Relaxed structures: Sr3Au2In7

In Sr3Au2In7, one In atom in 21 (7-fold site) was replaced by Ga or Sn. All runs used one cell of 36 atoms, in which the atoms and the lattice relaxed.

Sr3Au2In7 (C2/m), relaxed in r2SCAN:
{"group": "C2/m", "cell": {"a": 10.788, "b": 6.242, "c": 10.17, "beta": 110.55}, "sites": [["Au", "4i", 0.1624, 0.5, 0.9905], ["In", "2d", 0, 0.5, 0.5], ["In", "4i", 0.0829, 0.5, 0.2349], ["In", "8j", 0.1734, 0.243, 0.7654], ["Sr", "2a", 0, 0, 0], ["Sr", "4i", 0.1425, 0, 0.427]]}

Sr3Au2In7 (C2/m), relaxed in PBEsol:
{"group": "C2/m", "cell": {"a": 10.686, "b": 6.178, "c": 10.075, "beta": 110.56}, "sites": [["Au", "4i", 0.1624, 0.5, 0.9912], ["In", "2d", 0, 0.5, 0.5], ["In", "4i", 0.083, 0.5, 0.2359], ["In", "8j", 0.1731, 0.2433, 0.7646], ["Sr", "2a", 0, 0, 0], ["Sr", "4i", 0.1428, 0, 0.4281]]}

Sr3Au2In7 (C2/m), relaxed in HSE06:
{"group": "C2/m", "cell": {"a": 10.825, "b": 6.266, "c": 10.186, "beta": 110.59}, "sites": [["Au", "4i", 0.162, 0.5, 0.9906], ["In", "2d", 0, 0.5, 0.5], ["In", "4i", 0.083, 0.5, 0.2352], ["In", "8j", 0.1731, 0.2431, 0.7653], ["Sr", "2a", 0, 0, 0], ["Sr", "4i", 0.1429, 0, 0.428]]}

Ga substituting for In (7-fold site) in Sr3Au2In7 (C2/m), 1 in 21, relaxed in r2SCAN:
36
Lattice="3.0959 -1.7874 -9.4881 -9.3061 5.3729 -0.008 0.0213 10.7827 -0.004" pbc="T T T"
Sr -3.086 8.999 -9.495
Sr 3.108 8.981 -9.491
Au -6.054 7.094 -9.43
Au 0.017 7.22 -9.408
Au -3.106 12.555 -9.412
In -1.504 0.881 -7.273
In 1.531 0.897 -7.287
In -3.082 3.653 -7.321
In -1.589 6.24 -7.321
In 1.601 6.259 -7.273
In -6.201 8.996 -7.295
In -4.606 6.258 -7.157
In 0.024 9.043 -7.245
In -4.682 11.638 -7.249
Sr 0.014 3.59 -5.424
Sr -3.085 8.985 -5.43
Sr -6.186 14.36 -5.434
In -3.095 1.814 -4.755
In -0.002 7.171 -4.755
In -6.242 7.202 -4.683
Sr 0.01 0.015 -4.04
Sr -3.094 5.385 -4.047
Sr -6.198 10.754 -4.048
Ga -7.836 8.123 -2.284
In -3.091 10.725 -2.26
In -7.696 13.495 -2.264
In -4.674 2.731 -2.227
In -1.452 2.701 -2.222
In 0.051 5.305 -2.222
In -6.21 5.364 -2.19
In -4.634 8.093 -2.19
In -1.586 8.08 -2.227
Au -6.466 7.331 -0.172
Au 0.037 7.179 -0.102
Au -3.061 12.559 -0.106
Sr -3.07 5.371 -0.004

Ga substituting for In (7-fold site) in Sr3Au2In7 (C2/m), 1 in 21, relaxed in PBEsol:
36
Lattice="3.0653 -1.7697 -9.3997 -9.212 5.3186 -0.0071 0.0224 10.6759 -0.0035" pbc="T T T"
Sr -3.052 8.91 -9.405
Sr 3.078 8.89 -9.401
Au -5.974 7.012 -9.349
Au 0.027 7.176 -9.328
Au -3.093 12.409 -9.332
In -3.051 3.611 -7.253
In -1.568 6.181 -7.253
In -1.49 0.879 -7.199
In 1.517 0.891 -7.219
In 1.579 6.195 -7.199
In -6.14 8.904 -7.226
In 0.022 8.954 -7.153
In -4.635 11.524 -7.157
In -4.56 6.195 -7.067
Sr 0.013 3.555 -5.37
Sr -3.055 8.896 -5.372
Sr -6.124 14.218 -5.375
In -3.059 1.807 -4.711
In -0.009 7.09 -4.711
In -6.186 7.134 -4.642
Sr 0.009 0.014 -4.011
Sr -3.064 5.332 -4.012
Sr -6.134 10.649 -4.018
Ga -7.744 8.034 -2.273
In -3.057 10.62 -2.262
In -7.618 13.358 -2.265
In -4.621 2.71 -2.212
In -1.438 2.671 -2.202
In -6.152 5.313 -2.173
In 0.054 5.255 -2.202
In -4.592 8.016 -2.173
In -1.572 7.991 -2.212
Au -6.388 7.251 -0.15
Au -9.16 12.441 -0.101
Au -3.035 12.414 -0.097
Sr -3.04 5.318 -0.005

Ga substituting for In (7-fold site) in Sr3Au2In7 (C2/m), 1 in 21, relaxed in HSE06:
36
Lattice="3.106 -1.7933 -9.5017 -9.3371 5.3908 -0.0083 0.0248 10.8245 -0.0041" pbc="T T T"
Sr -3.093 9.034 -9.508
Sr 3.121 9.015 -9.504
Au -6.062 7.113 -9.449
Au 0.026 7.266 -9.423
Au -3.125 12.588 -9.427
In -1.509 0.89 -7.283
In 1.538 0.903 -7.301
In -3.087 3.661 -7.332
In -1.585 6.263 -7.332
In 1.604 6.281 -7.283
In -6.221 9.027 -7.31
In -4.618 6.279 -7.168
In 0.026 9.08 -7.244
In -4.697 11.682 -7.249
Sr 0.015 3.604 -5.426
Sr -3.095 9.018 -5.432
Sr -6.203 14.415 -5.437
In -3.107 1.821 -4.761
In -0.002 7.199 -4.761
In -6.258 7.226 -4.697
Sr 0.007 0.015 -4.053
Sr -3.104 5.405 -4.059
Sr -6.217 10.796 -4.061
Ga -7.854 8.147 -2.29
In -3.098 10.766 -2.272
In -7.719 13.544 -2.277
In -4.687 2.746 -2.229
In -1.465 2.714 -2.221
In 0.046 5.331 -2.221
In -6.235 5.384 -2.195
In -4.652 8.127 -2.195
In -1.593 8.105 -2.229
Au -6.477 7.352 -0.164
Au 0.047 7.221 -0.099
Au -3.076 12.593 -0.104
Sr -3.085 5.394 -0.005

Sn substituting for In (7-fold site) in Sr3Au2In7 (C2/m), 1 in 21, relaxed in r2SCAN:
36
Lattice="3.1246 -1.804 -9.5147 -9.3852 5.4186 -0.0049 -0.0241 10.7954 -0.0025" pbc="T T T"
Sr -0.025 3.608 -9.511
Au -6.281 7.22 -9.419
Au -0.008 7.199 -9.427
Au -3.15 12.594 -9.43
In -1.522 0.886 -7.286
In 1.514 0.867 -7.281
In -3.124 3.652 -7.289
In -4.651 6.279 -7.298
In -1.612 6.271 -7.289
In 1.585 6.266 -7.286
In -0.023 9.044 -7.278
In -6.266 9.064 -7.286
In -4.756 11.684 -7.28
Sr -3.136 9.007 -5.452
Sr -6.28 14.399 -5.455
Sr -0.01 3.6 -5.446
In -6.217 7.183 -4.797
In -0.009 7.202 -4.757
In -3.154 12.593 -4.76
Sr -3.134 5.403 -4.074
Sr -6.291 10.785 -4.053
Sr 0.012 0.028 -4.048
In -1.581 2.768 -2.227
In -6.232 5.354 -2.249
In -0.075 5.376 -2.227
Sn -7.889 8.148 -2.227
In -4.64 8.111 -2.249
In -1.607 8.156 -2.231
In -3.161 10.754 -2.246
In -7.806 13.547 -2.249
In -4.778 13.5 -2.234
Au -6.253 7.204 -0.104
Au -0.01 7.221 -0.089
Au -3.17 12.584 -0.092
Sr -9.382 5.428 -0.01
Sr -6.28 10.802 -0.01

Sn substituting for In (7-fold site) in Sr3Au2In7 (C2/m), 1 in 21, relaxed in PBEsol:
36
Lattice="3.0893 -1.7836 -9.4343 -9.2836 5.3599 -0.0069 -0.02 10.685 -0.0034" pbc="T T T"
Sr -0.022 3.571 -9.43
Au -6.215 7.146 -9.353
Au -0.01 7.131 -9.357
Au -3.12 12.465 -9.361
In -1.51 0.88 -7.217
In 1.499 0.862 -7.212
In -3.092 3.611 -7.219
In -4.605 6.216 -7.233
In -1.592 6.209 -7.219
In 1.564 6.204 -7.217
In -6.2 8.967 -7.219
In -0.021 8.951 -7.206
In -4.701 11.565 -7.209
Sr -0.009 3.563 -5.392
Sr -3.102 8.914 -5.4
Sr -6.21 14.251 -5.404
In -6.15 7.108 -4.757
In -0.009 7.128 -4.72
In -3.117 12.466 -4.723
Sr -3.098 5.347 -4.051
Sr 0.011 0.026 -4.026
Sr -6.219 10.674 -4.033
In -1.563 2.733 -2.216
In -6.167 5.299 -2.24
In -0.067 5.323 -2.216
In -4.591 8.028 -2.24
Sn -7.795 8.058 -2.218
In -1.586 8.068 -2.223
In -3.121 10.645 -2.24
In -7.718 13.402 -2.243
In -4.719 13.361 -2.226
Au -6.181 7.126 -0.096
Au -0.005 7.15 -0.08
Au -3.133 12.451 -0.084
Sr -9.282 5.367 -0.006
Sr -6.207 10.692 -0.006

Sn substituting for In (7-fold site) in Sr3Au2In7 (C2/m), 1 in 21, relaxed in HSE06:
36
Lattice="3.1355 -1.8103 -9.5289 -9.4137 5.435 -0.0032 -0.0221 10.8318 -0.0016" pbc="T T T"
Sr -0.023 3.62 -9.523
Au -6.292 7.239 -9.434
Au -0.005 7.221 -9.443
Au -3.155 12.635 -9.445
In -1.527 0.888 -7.293
In 1.523 0.87 -7.292
In -3.13 3.661 -7.297
In -4.663 6.299 -7.301
In -1.612 6.29 -7.297
In 1.59 6.288 -7.293
In -6.283 9.091 -7.295
In -0.02 9.073 -7.286
In -4.766 11.723 -7.287
Sr -3.143 9.036 -5.451
Sr -6.295 14.445 -5.453
Sr -0.009 3.611 -5.446
In -6.23 7.203 -4.803
In -0.007 7.227 -4.763
In -3.161 12.634 -4.764
Sr 0.012 0.028 -4.061
Sr -3.14 5.419 -4.084
Sr -6.308 10.82 -4.064
In -6.255 5.375 -2.252
In -4.66 8.139 -2.252
In -7.829 13.589 -2.251
In -1.583 2.775 -2.231
In -0.071 5.393 -2.231
Sn -7.909 8.173 -2.232
In -1.611 8.182 -2.238
In -3.168 10.791 -2.25
In -4.79 13.545 -2.239
Au -6.28 7.232 -0.101
Au -0.013 7.248 -0.088
Au -3.182 12.629 -0.089
Sr 0.002 0.008 -0.006
Sr -6.297 10.839 -0.009
